Magnetic moments of CaCrNbO5 (C2/c)

The starting structure is that of CaAlTaO5 (C2/c), with Al replaced by Cr, and Ta replaced by Nb.

Method
VASP relaxed the atoms and the lattice in PBE+U, with PBE PAW potentials (O, Ca_pv, Cr_pv, Nb_pv), a 520 eV cutoff, Gaussian smearing of 0.05 eV, U = 3.7 eV on Cr d and 5×5×3 k-points along the computed cell's own vectors. r2SCAN was run once at that geometry, with no U, from the same starting spins. Its potential for Cr has the 3p shell in the core. The spins are collinear and spin–orbit coupling is left out, so no moment has an orbital part. An atom's moment is the part within a sphere round it, so the atoms' moments needn't add up to the cell's. In a test, such moments on V to Ni lay typically 0.2 to 0.4 μB from measured ordered moments. In a test, a search of spin orders like the one below ended with antiparallel spins for three in four known antiferromagnets, and with parallel ones for seven in eight ferromagnets.

Computing times, on virtual CPUs of a shared server
Method | k-points | Work | Runs | Total CPU time
PBE+U (VASP) | 5×5×3 | 1 cell of 16 atoms, relaxed | 7 | 92 min
r2SCAN (VASP) | 5×5×3 | 1 cell of 16 atoms, fixed geometry | 1 | 42 min
A total includes any relaxation, mostly from another method's geometry, and further runs for band edges, spin states, other properties or references, whose cells and meshes can differ.

A machine-learned potential finds that the relaxed structure, once disturbed, distorts and gains about 84 meV per atom or more. The PBE+U formation energy is against the pure elements, each relaxed by the same method but with no U on Cr. It includes the fitted corrections of Wang et al. (2021) that the Materials Project uses: −0.687 eV for each O and −1.999 eV for each Cr. In a test on known compounds, such values lay typically 0.05 eV per atom from measured enthalpies, and over 0.18 in one case of ten. It doesn't show whether the crystal is stable against other compounds.

Results
Net spin moment of the 16-atom cell: PBE+U gives 0.00 μB, r2SCAN gives 0.00 μB
Formation energy: PBE+U gives −2.819 eV/atom
Volume: PBE+U gives 13.77 Å³ per atom

In PBE+U the state given has antiparallel spins that cancel, and a gap at the computed k-points. Its spins started with sizes of 4 μB on Cr. The crystal was first relaxed from a start with parallel spins, and one other pattern of signs was then tried at that geometry. That lay 2 meV per atom of Cr below the first state, so it was relaxed in its turn and is the one given. The first had parallel spins, with a net moment of 6.00 μB for this cell. So small a difference leaves the true order open. The relaxation kept the symmetry of the atoms and their starting spins. Any distortions of under 0.02 Å were then averaged out.

Structure
The crystal is monoclinic (C2/c). Its 16-atom cell in POSCAR format:
CaCrNbO5
1.0
3.3684 -4.7774 -0.0047
3.3684 4.7774 -0.0047
-3.0522 0 6.85
O Ca Cr Nb
10 2 2 2
Direct
0.075 0.925 0.25
0.925 0.075 0.75
0.1045 0.7107 0.8934
0.2893 0.8955 0.6066
0.8955 0.2893 0.1066
0.7107 0.1045 0.3934
0.3532 0.2822 0.0865
0.7178 0.6468 0.4135
0.6468 0.7178 0.9135
0.2822 0.3532 0.5865
0.3248 0.6752 0.25
0.6752 0.3248 0.75
0.674 0.326 0.25
0.326 0.674 0.75
0 0 0.5
0 0 0

Spin moments in μB, in the same order of atoms:
PBE+U: 0.01 −0.01 0.02 0.02 −0.02 −0.02 −0.02 −0.02 0.02 0.02 0.00 0.00 2.85 −2.85 0.00 0.00
r2SCAN: 0.01 −0.01 0.01 0.01 −0.01 −0.01 −0.02 −0.02 0.02 0.02 0.01 −0.01 2.73 −2.73 0.00 0.00